Relaxed structures: Ta2MoO8

Hydrostatic pressure was applied to Ta2MoO8. The atoms and the lattice relaxed at each pressure.

Ta2MoO8 (Cmm2), unstable to distortion according to a learned potential, relaxed in optB88-vdW (CP2K):
{"group": "Cmm2", "cell": {"a": 3.808, "b": 20.667, "c": 3.892}, "sites": [["Mo", "2b", 0, 0.5, 0.0325], ["O", "2a", 0, 0, 0.9791], ["O", "2b", 0, 0.5, 0.4803], ["O", "4e", 0, 0.2099, 0.9606], ["O", "4e", 0, 0.3154, 0.4582], ["O", "4e", 0, 0.408, 0.9662], ["Ta", "4e", 0, 0.3165, 0.9426]]}

Ta2MoO8 (Cmm2), at 5 GPa, relaxed in r2SCAN (VASP):
{"group": "Cmm2", "cell": {"a": 3.763, "b": 20.508, "c": 3.863}, "sites": [["Mo", "2b", 0, 0.5, 0.037], ["O", "2a", 0, 0, 0.9797], ["O", "2b", 0, 0.5, 0.4809], ["O", "4e", 0, 0.2102, 0.9571], ["O", "4e", 0, 0.3164, 0.4557], ["O", "4e", 0, 0.4091, 0.9632], ["Ta", "4e", 0, 0.3171, 0.9487]]}

Ta2MoO8 (Cmm2), at 5 GPa, relaxed in PBEsol (VASP):
{"group": "Cmm2", "cell": {"a": 3.758, "b": 20.484, "c": 3.856}, "sites": [["Mo", "2b", 0, 0.5, 0.0336], ["O", "2a", 0, 0, 0.9799], ["O", "2b", 0, 0.5, 0.4811], ["O", "4e", 0, 0.2105, 0.9566], ["O", "4e", 0, 0.3165, 0.4555], ["O", "4e", 0, 0.4091, 0.9627], ["Ta", "4e", 0, 0.317, 0.9514]]}

Ta2MoO8 (Cmm2), at 5 GPa, relaxed in optB88-vdW (CP2K):
{"group": "Cmm2", "cell": {"a": 3.777, "b": 20.523, "c": 3.857}, "sites": [["Mo", "2b", 0, 0.5, 0.0314], ["O", "2a", 0, 0, 0.976], ["O", "2b", 0, 0.5, 0.4826], ["O", "4e", 0, 0.2099, 0.9581], ["O", "4e", 0, 0.3152, 0.4564], ["O", "4e", 0, 0.4081, 0.9642], ["Ta", "4e", 0, 0.3165, 0.9498]]}

Ta2MoO8 (Cmm2), at 10 GPa, relaxed in r2SCAN (VASP):
{"group": "Cmm2", "cell": {"a": 3.735, "b": 20.374, "c": 3.838}, "sites": [["Mo", "2b", 0, 0.5, 0.0396], ["O", "2a", 0, 0, 0.9805], ["O", "2b", 0, 0.5, 0.4859], ["O", "4e", 0, 0.2102, 0.9556], ["O", "4e", 0, 0.3163, 0.454], ["O", "4e", 0, 0.4093, 0.9617], ["Ta", "4e", 0, 0.3172, 0.9492]]}

Ta2MoO8 (Cmm2), at 10 GPa, relaxed in PBEsol (VASP):
{"group": "Cmm2", "cell": {"a": 3.73, "b": 20.344, "c": 3.832}, "sites": [["Mo", "2b", 0, 0.5, 0.0372], ["O", "2a", 0, 0, 0.9815], ["O", "2b", 0, 0.5, 0.4868], ["O", "4e", 0, 0.2105, 0.9552], ["O", "4e", 0, 0.3165, 0.4538], ["O", "4e", 0, 0.4092, 0.9616], ["Ta", "4e", 0, 0.317, 0.9502]]}

Ta2MoO8 (Cmm2), at 10 GPa, relaxed in optB88-vdW (CP2K):
{"group": "Cmm2", "cell": {"a": 3.748, "b": 20.376, "c": 3.831}, "sites": [["Mo", "2b", 0, 0.5, 0.0359], ["O", "2a", 0, 0, 0.9784], ["O", "2b", 0, 0.5, 0.4889], ["O", "4e", 0, 0.21, 0.956], ["O", "4e", 0, 0.3155, 0.4544], ["O", "4e", 0, 0.4083, 0.9624], ["Ta", "4e", 0, 0.3166, 0.9491]]}

Ta2MoO8 (Cmm2), at 15 GPa, relaxed in r2SCAN (VASP):
{"group": "Cmm2", "cell": {"a": 3.71, "b": 20.243, "c": 3.816}, "sites": [["Mo", "2b", 0, 0.5, 0.044], ["O", "2a", 0, 0, 0.9829], ["O", "2b", 0, 0.5, 0.4919], ["O", "4e", 0, 0.2103, 0.9539], ["O", "4e", 0, 0.3162, 0.452], ["O", "4e", 0, 0.4094, 0.9608], ["Ta", "4e", 0, 0.3172, 0.9474]]}

Ta2MoO8 (Cmm2), at 15 GPa, relaxed in PBEsol (VASP):
{"group": "Cmm2", "cell": {"a": 3.704, "b": 20.212, "c": 3.81}, "sites": [["Mo", "2b", 0, 0.5, 0.0418], ["O", "2a", 0, 0, 0.9838], ["O", "2b", 0, 0.5, 0.4929], ["O", "4e", 0, 0.2105, 0.9537], ["O", "4e", 0, 0.3164, 0.4518], ["O", "4e", 0, 0.4094, 0.9606], ["Ta", "4e", 0, 0.3171, 0.9482]]}

Ta2MoO8 (Cmm2), at 15 GPa, relaxed in optB88-vdW (CP2K):
{"group": "Cmm2", "cell": {"a": 3.72, "b": 20.25, "c": 3.809}, "sites": [["Mo", "2b", 0, 0.5, 0.0379], ["O", "2a", 0, 0, 0.9769], ["O", "2b", 0, 0.5, 0.4924], ["O", "4e", 0, 0.2101, 0.9554], ["O", "4e", 0, 0.3158, 0.4537], ["O", "4e", 0, 0.4084, 0.9615], ["Ta", "4e", 0, 0.3166, 0.9493]]}
